Relaxed structures: ZrPt2Se4Te2

One point defect at a time was put into ZrPt2Se4Te2: Zr vacancy; Se-on-Te antisite (next to 3 Pt); Zr-on-Pt antisite (next to 3 Se and 3 Te). The perfect cell has 36 atoms. Its lattice was held, and the atoms relaxed.

ZrPt2Se4Te2 (P3m1), relaxed in rVV10:
{"group": "P3m1", "cell": {"a": 3.891, "c": 17.034}, "sites": [["Pt", "1a", 0, 0, 0.3496], ["Pt", "1a", 0, 0, 0.6453], ["Se", "1b", "1/3", "2/3", 0.2742], ["Se", "1b", "1/3", "2/3", 0.5675], ["Se", "1b", "1/3", "2/3", 0.9048], ["Se", "1c", "2/3", "1/3", 0.4247], ["Te", "1c", "2/3", "1/3", 0.1068], ["Te", "1c", "2/3", "1/3", 0.7314], ["Zr", "1a", 0, 0, 0.9956]]}

A neutral Zr vacancy in ZrPt2Se4Te2 (P3m1), 36-atom cell, relaxed in r2SCAN+D3(BJ):
{"group": "P3m1", "cell": {"a": 7.64, "c": 16.967}, "sites": [["Pt", "1b", "1/3", "2/3", 0.3557], ["Pt", "1b", "1/3", "2/3", 0.6457], ["Pt", "3d", 0.3335, 0.1668, 0.3565], ["Pt", "3d", 0.3341, 0.167, 0.6467], ["Se", "1a", 0, 0, 0.2834], ["Se", "1a", 0, 0, 0.5708], ["Se", "1a", 0, 0, 0.8943], ["Se", "1c", "2/3", "1/3", 0.4296], ["Se", "3d", 0.0149, 0.5074, 0.9031], ["Se", "3d", 0.1668, 0.3335, 0.4291], ["Se", "3d", 0.5003, 0.0006, 0.2818], ["Se", "3d", 0.5006, 0.0012, 0.5708], ["Te", "1c", "2/3", "1/3", 0.0959], ["Te", "1c", "2/3", "1/3", 0.7332], ["Te", "3d", 0.1426, 0.2851, 0.1015], ["Te", "3d", 0.1673, 0.3346, 0.7306], ["Zr", "3d", 0.3433, 0.1717, 0.9785]]}

A neutral Zr vacancy in ZrPt2Se4Te2 (P3m1), 36-atom cell, relaxed in rVV10:
{"group": "P3m1", "cell": {"a": 7.782, "c": 17.034}, "sites": [["Pt", "1a", 0, 0, 0.3483], ["Pt", "1a", 0, 0, 0.648], ["Pt", "3d", 0.0005, 0.5002, 0.3487], ["Pt", "3d", 0.0009, 0.5004, 0.6491], ["Se", "1b", "1/3", "2/3", 0.4248], ["Se", "1c", "2/3", "1/3", 0.2716], ["Se", "1c", "2/3", "1/3", 0.5706], ["Se", "1c", "2/3", "1/3", 0.9011], ["Se", "3d", 0.162, 0.324, 0.9079], ["Se", "3d", 0.167, 0.3341, 0.273], ["Se", "3d", 0.1674, 0.3347, 0.571], ["Se", "3d", 0.3339, 0.167, 0.4236], ["Te", "1b", "1/3", "2/3", 0.103], ["Te", "1b", "1/3", "2/3", 0.7379], ["Te", "3d", 0.3322, 0.1661, 0.7349], ["Te", "3d", 0.3504, 0.1752, 0.1053], ["Zr", "3d", 0.0088, 0.5044, 0.9864]]}

A neutral Se-on-Te antisite (next to 3 Pt) in ZrPt2Se4Te2 (P3m1), 36-atom cell, relaxed in r2SCAN+D3(BJ):
{"group": "P3m1", "cell": {"a": 7.64, "c": 16.967}, "sites": [["Pt", "1a", 0, 0, 0.352], ["Pt", "1a", 0, 0, 0.6447], ["Pt", "3d", 0.0038, 0.5019, 0.6454], ["Pt", "3d", 0.5, 0, 0.3517], ["Se", "1b", "1/3", "2/3", 0.425], ["Se", "1b", "1/3", "2/3", 0.719], ["Se", "1c", "2/3", "1/3", 0.2777], ["Se", "1c", "2/3", "1/3", 0.5742], ["Se", "1c", "2/3", "1/3", 0.9045], ["Se", "3d", 0.1663, 0.3326, 0.5684], ["Se", "3d", 0.1665, 0.333, 0.2779], ["Se", "3d", 0.167, 0.334, 0.9042], ["Se", "3d", 0.3336, 0.1668, 0.4251], ["Te", "1b", "1/3", "2/3", 0.105], ["Te", "3d", 0.3323, 0.1662, 0.7297], ["Te", "3d", 0.3332, 0.1666, 0.1046], ["Zr", "1a", 0, 0, 0.9941], ["Zr", "3d", 0.0003, 0.5001, 0.9944]]}

A neutral Se-on-Te antisite (next to 3 Pt) in ZrPt2Se4Te2 (P3m1), 36-atom cell, relaxed in rVV10:
{"group": "P3m1", "cell": {"a": 7.782, "c": 17.034}, "sites": [["Pt", "1c", "2/3", "1/3", 0.3501], ["Pt", "1c", "2/3", "1/3", 0.6462], ["Pt", "3d", 0.1648, 0.3297, 0.6469], ["Pt", "3d", 0.1667, 0.3334, 0.3499], ["Se", "1a", 0, 0, 0.4251], ["Se", "1a", 0, 0, 0.7221], ["Se", "1b", "1/3", "2/3", 0.2744], ["Se", "1b", "1/3", "2/3", 0.5737], ["Se", "1b", "1/3", "2/3", 0.9041], ["Se", "3d", 0.0002, 0.5001, 0.4252], ["Se", "3d", 0.3326, 0.1663, 0.9037], ["Se", "3d", 0.3336, 0.1668, 0.2745], ["Se", "3d", 0.334, 0.167, 0.5681], ["Te", "1a", 0, 0, 0.1061], ["Te", "3d", 0.5001, 0.0001, 0.1057], ["Te", "3d", 0.5005, 0.0009, 0.7328], ["Zr", "1c", "2/3", "1/3", 0.9942], ["Zr", "3d", 0.1665, 0.333, 0.9945]]}

A neutral Zr-on-Pt antisite (next to 3 Se and 3 Te) in ZrPt2Se4Te2 (P3m1), 36-atom cell, relaxed in r2SCAN+D3(BJ):
{"group": "P3m1", "cell": {"a": 7.64, "c": 16.967}, "sites": [["Pt", "1a", 0, 0, 0.3456], ["Pt", "3d", 0.5004, 0.0008, 0.3436], ["Pt", "3d", 0.5008, 0.0016, 0.6498], ["Se", "1b", "1/3", "2/3", 0.4151], ["Se", "1c", "2/3", "1/3", 0.2698], ["Se", "1c", "2/3", "1/3", 0.5741], ["Se", "1c", "2/3", "1/3", 0.9131], ["Se", "3d", 0.166, 0.3319, 0.2713], ["Se", "3d", 0.1673, 0.3346, 0.9089], ["Se", "3d", 0.179, 0.3579, 0.5637], ["Se", "3d", 0.3356, 0.1678, 0.418], ["Te", "1b", "1/3", "2/3", 0.1099], ["Te", "1b", "1/3", "2/3", 0.7338], ["Te", "3d", 0.3318, 0.1659, 0.109], ["Te", "3d", 0.343, 0.1715, 0.7397], ["Zr", "1a", 0, 0, 0.6282], ["Zr", "1a", 0, 0, 0.9985], ["Zr", "3d", 0.5002, 0.0003, 0.9999]]}

A neutral Zr-on-Pt antisite (next to 3 Se and 3 Te) in ZrPt2Se4Te2 (P3m1), 36-atom cell, relaxed in rVV10:
{"group": "P3m1", "cell": {"a": 7.782, "c": 17.034}, "sites": [["Pt", "1a", 0, 0, 0.3456], ["Pt", "3d", 0.5005, 0.001, 0.3436], ["Pt", "3d", 0.5009, 0.0017, 0.6503], ["Se", "1b", "1/3", "2/3", 0.4166], ["Se", "1c", "2/3", "1/3", 0.2682], ["Se", "1c", "2/3", "1/3", 0.5727], ["Se", "1c", "2/3", "1/3", 0.9121], ["Se", "3d", 0.166, 0.3319, 0.2697], ["Se", "3d", 0.1674, 0.3347, 0.9079], ["Se", "3d", 0.1779, 0.3558, 0.5627], ["Se", "3d", 0.3359, 0.1679, 0.4197], ["Te", "1b", "1/3", "2/3", 0.1103], ["Te", "1b", "1/3", "2/3", 0.736], ["Te", "3d", 0.3318, 0.1659, 0.1094], ["Te", "3d", 0.3403, 0.1702, 0.7413], ["Zr", "1a", 0, 0, 0.6282], ["Zr", "1a", 0, 0, 0.9979], ["Zr", "3d", 0.5002, 0.0005, 0.9994]]}
